Relaxed structures: HfSeTe

In a sheet of HfSeTe, every Hf atom was replaced by Ti, Zr or Sn. Each began in the structure of HfSeTe, and the atoms and the in-plane lattice relaxed within its symmetry.

A sheet of TiSeTe, relaxed in PBE (GPAW):
3
Lattice="-3.6414 0 0 1.8207 -3.1536 0 0 0 16.2298" pbc="T T F"
Se 0 0 6.484
Ti -1.821 -1.051 7.911
Te 0 -2.102 9.768

A sheet of SnSeTe, relaxed in PBE (GPAW):
3
Lattice="-3.9829 0 0 1.9915 -3.4493 0 0 0 16.332" pbc="T T F"
Se 0 0 6.45
Sn -1.991 -1.15 8.012
Te 0 -2.3 9.848

A sheet of TiSeTe, held on the lattice of HfSeTe, relaxed in PBE (GPAW):
3
Lattice="-3.8622 0 0 1.9311 -3.3448 0 0 0 16.3792" pbc="T T F"
Se 0 0 6.672
Ti -1.931 -1.115 7.969
Te 0 -2.23 9.747
